Relaxed structures: Mg3Hf2

Films of Mg3Hf2 with (11-20) faces were cut to different thicknesses. Each has the bulk's composition, and bare surfaces. Indices refer to the conventional cell of the ordered crystal (R-3m). On the cubic axes of the simpler crystal in which Mg and Hf aren't told apart, (11-20) is of the type {110}. The in-plane lattice was held at the bulk's, and all atoms relaxed.

The (11-20) surface of Mg3Hf2 (R-3m), 6.3 Å film, relaxed in r2SCAN:
20
Lattice="12.9494 -0.0022 0 -0.7867 5.4754 0 0 0 17.7571" pbc="T T F"
Mg 10.222 0.594 6.541
Mg 1.94 4.879 6.541
Mg -0.393 2.738 6.605
Hf 5.115 1.644 6.667
Hf 7.047 3.829 6.667
Mg 0 0 8.01
Mg 2.307 2.141 8.013
Mg 9.856 3.332 8.013
Hf 7.574 1.02 8.145
Hf 4.588 4.453 8.145
Hf 4.982 1.715 9.612
Hf 7.181 3.758 9.612
Mg 10.249 0.595 9.744
Mg -0.393 2.738 9.747
Mg 1.913 4.878 9.744
Hf 7.441 1.091 11.09
Hf 4.722 4.382 11.09
Mg 0 0 11.152
Mg 2.334 2.142 11.216
Mg 9.829 3.332 11.216

The (11-20) surface of Mg3Hf2 (R-3m), 6.3 Å film, relaxed in PBEsol:
20
Lattice="12.8769 0.0006 0 -0.7812 5.4367 0 0 0 17.7571" pbc="T T F"
Mg 10.14 0.606 6.524
Mg 1.956 4.831 6.524
Mg -0.391 2.718 6.591
Hf 5.086 1.63 6.698
Hf 7.01 3.807 6.698
Mg 0 0 8.007
Mg 2.3 2.119 8.014
Mg 9.796 3.319 8.014
Hf 7.534 1.021 8.154
Hf 4.562 4.416 8.154
Hf 4.953 1.698 9.603
Hf 7.143 3.74 9.603
Mg 10.186 0.6 9.743
Mg -0.391 2.718 9.75
Mg 1.91 4.837 9.743
Hf 7.4 1.089 11.059
Hf 4.695 4.349 11.059
Mg 0 0 11.166
Mg 2.346 2.113 11.233
Mg 9.749 3.324 11.233

The (11-20) surface of Mg3Hf2 (R-3m), 7.9 Å film, relaxed in r2SCAN:
25
Lattice="12.9494 -0.0022 0 -0.7867 5.4754 0 0 0 19.3429" pbc="T T F"
Mg 10.212 0.601 6.496
Mg 1.951 4.872 6.496
Mg -0.393 2.738 6.556
Hf 5.111 1.634 6.662
Hf 7.052 3.839 6.662
Mg 0 0 8.005
Mg 2.313 2.155 8.022
Mg 9.85 3.318 8.022
Hf 7.577 1.036 8.119
Hf 4.586 4.437 8.119
Mg 10.31 0.551 9.671
Hf 5.027 1.677 9.671
Mg -0.393 2.738 9.671
Hf 7.135 3.796 9.671
Mg 1.853 4.922 9.671
Hf 7.577 1.036 11.224
Hf 4.586 4.437 11.224
Mg 0 0 11.338
Mg 2.313 2.155 11.321
Mg 9.85 3.318 11.321
Hf 5.111 1.634 12.681
Hf 7.052 3.839 12.681
Mg 10.212 0.601 12.847
Mg -0.393 2.738 12.787
Mg 1.951 4.872 12.847

The (11-20) surface of Mg3Hf2 (R-3m), 7.9 Å film, relaxed in PBEsol:
25
Lattice="12.8769 0.0006 0 -0.7812 5.4367 0 0 0 19.3429" pbc="T T F"
Mg 10.115 0.609 6.47
Mg -0.391 2.718 6.511
Mg 1.98 4.829 6.47
Hf 5.097 1.625 6.732
Hf 6.999 3.812 6.732
Mg 0 0 7.994
Mg 2.301 2.144 8.026
Mg 9.794 3.293 8.026
Hf 7.551 1.017 8.171
Hf 4.545 4.421 8.171
Mg 10.261 0.541 9.671
Hf 4.969 1.699 9.671
Mg -0.391 2.718 9.671
Hf 7.127 3.738 9.671
Mg 1.835 4.896 9.671
Hf 7.551 1.017 11.172
Hf 4.545 4.421 11.172
Mg 0 0 11.349
Mg 2.301 2.144 11.316
Mg 9.794 3.293 11.316
Hf 5.097 1.625 12.611
Hf 6.999 3.812 12.611
Mg -0.391 2.718 12.832
Mg 10.115 0.609 12.873
Mg 1.98 4.829 12.873

The (11-20) surface of Mg3Hf2 (R-3m), 9.5 Å film, relaxed in r2SCAN:
30
Lattice="12.9494 -0.0022 0 -0.7867 5.4754 0 0 0 20.9286" pbc="T T F"
Mg 10.214 0.605 6.476
Mg 1.948 4.869 6.476
Hf 5.109 1.631 6.642
Mg -0.393 2.738 6.571
Hf 7.054 3.842 6.642
Mg 0 0 8.01
Mg 2.331 2.143 8.021
Mg 9.832 3.33 8.021
Hf 7.573 1.042 8.086
Hf 4.589 4.431 8.086
Hf 5.04 1.669 9.645
Hf 7.123 3.805 9.645
Mg 10.277 0.548 9.67
Mg -0.393 2.738 9.672
Mg 1.886 4.926 9.67
Mg 0 0 11.256
Hf 7.516 1.067 11.283
Mg 2.279 2.188 11.258
Mg 9.884 3.285 11.258
Hf 4.647 4.406 11.283
Hf 4.983 1.694 12.843
Hf 7.18 3.779 12.843
Mg 10.225 0.593 12.908
Mg -0.393 2.738 12.919
Mg 1.938 4.881 12.908
Hf 7.447 1.104 14.287
Hf 4.716 4.369 14.287
Mg 0 0 14.357
Mg 2.342 2.131 14.453
Mg 9.821 3.342 14.453

The (11-20) surface of Mg3Hf2 (R-3m), 9.5 Å film, relaxed in PBEsol:
30
Lattice="12.8769 0.0006 0 -0.7812 5.4367 0 0 0 20.9286" pbc="T T F"
Mg 10.116 0.625 6.46
Mg -0.391 2.718 6.548
Mg 1.98 4.813 6.46
Hf 5.091 1.618 6.696
Hf 7.005 3.819 6.696
Mg 0 0 7.993
Mg 2.328 2.122 8.025
Mg 9.768 3.316 8.025
Hf 7.534 1.035 8.13
Hf 4.561 4.402 8.13
Mg 10.221 0.54 9.675
Hf 5.009 1.658 9.658
Mg -0.391 2.718 9.667
Hf 7.086 3.779 9.658
Mg 1.874 4.897 9.675
Mg 0 0 11.262
Hf 7.477 1.061 11.27
Mg 2.265 2.179 11.254
Mg 9.831 3.258 11.254
Hf 4.619 4.377 11.27
Hf 4.952 1.684 12.798
Hf 7.144 3.753 12.798
Mg 10.158 0.597 12.903
Mg -0.391 2.718 12.936
Mg 1.937 4.84 12.903
Hf 7.396 1.101 14.233
Hf 4.7 4.337 14.233
Mg 0 0 14.38
Mg 2.371 2.094 14.469
Mg 9.725 3.343 14.469

The (11-20) surface of Mg3Hf2 (R-3m), 11.1 Å film, relaxed in r2SCAN:
35
Lattice="12.9494 -0.0022 0 -0.7867 5.4754 0 0 0 22.5143" pbc="T T F"
Mg 10.214 0.609 6.48
Mg 1.949 4.864 6.48
Hf 5.118 1.626 6.648
Mg -0.393 2.738 6.552
Hf 7.044 3.847 6.648
Mg 0 0 8.004
Mg 2.329 2.142 8.015
Mg 9.833 3.331 8.015
Hf 7.58 1.042 8.103
Hf 4.583 4.431 8.103
Hf 5.025 1.676 9.622
Hf 7.137 3.797 9.622
Mg 10.274 0.548 9.671
Mg -0.393 2.738 9.659
Mg 1.888 4.926 9.671
Mg 0 0 11.257
Hf 7.513 1.067 11.257
Mg 2.304 2.2 11.257
Mg 9.858 3.274 11.257
Hf 4.649 4.406 11.257
Mg 10.274 0.548 12.844
Mg 1.888 4.926 12.844
Hf 5.025 1.676 12.892
Mg -0.393 2.738 12.855
Hf 7.137 3.797 12.892
Hf 7.58 1.042 14.411
Hf 4.583 4.431 14.411
Mg 0 0 14.51
Mg 2.329 2.142 14.499
Mg 9.833 3.331 14.499
Hf 5.118 1.626 15.866
Hf 7.044 3.847 15.866
Mg 10.214 0.609 16.034
Mg -0.393 2.738 15.963
Mg 1.949 4.864 16.034

The (11-20) surface of Mg3Hf2 (R-3m), 11.1 Å film, relaxed in PBEsol:
35
Lattice="12.8769 0.0006 0 -0.7812 5.4367 0 0 0 22.5143" pbc="T T F"
Mg 10.117 0.622 6.473
Mg -0.391 2.718 6.524
Mg 1.978 4.815 6.473
Hf 5.101 1.612 6.713
Hf 6.994 3.825 6.713
Mg 0 0 7.986
Mg 2.325 2.125 8.025
Mg 9.771 3.313 8.025
Hf 7.541 1.034 8.158
Hf 4.555 4.403 8.158
Hf 4.997 1.669 9.647
Hf 7.099 3.768 9.647
Mg 10.221 0.536 9.676
Mg -0.391 2.718 9.652
Mg 1.875 4.901 9.676
Mg 0 0 11.257
Hf 7.473 1.059 11.257
Mg 2.291 2.198 11.257
Mg 9.805 3.239 11.257
Hf 4.623 4.378 11.257
Mg 10.221 0.536 12.838
Mg 1.875 4.901 12.838
Hf 4.997 1.669 12.868
Mg -0.391 2.718 12.862
Hf 7.099 3.768 12.868
Hf 7.541 1.034 14.356
Hf 4.555 4.403 14.356
Mg 0 0 14.529
Mg 2.325 2.125 14.489
Mg 9.771 3.313 14.489
Hf 5.101 1.612 15.801
Hf 6.994 3.825 15.801
Mg 10.117 0.622 16.042
Mg -0.391 2.718 15.99
Mg 1.978 4.815 16.042
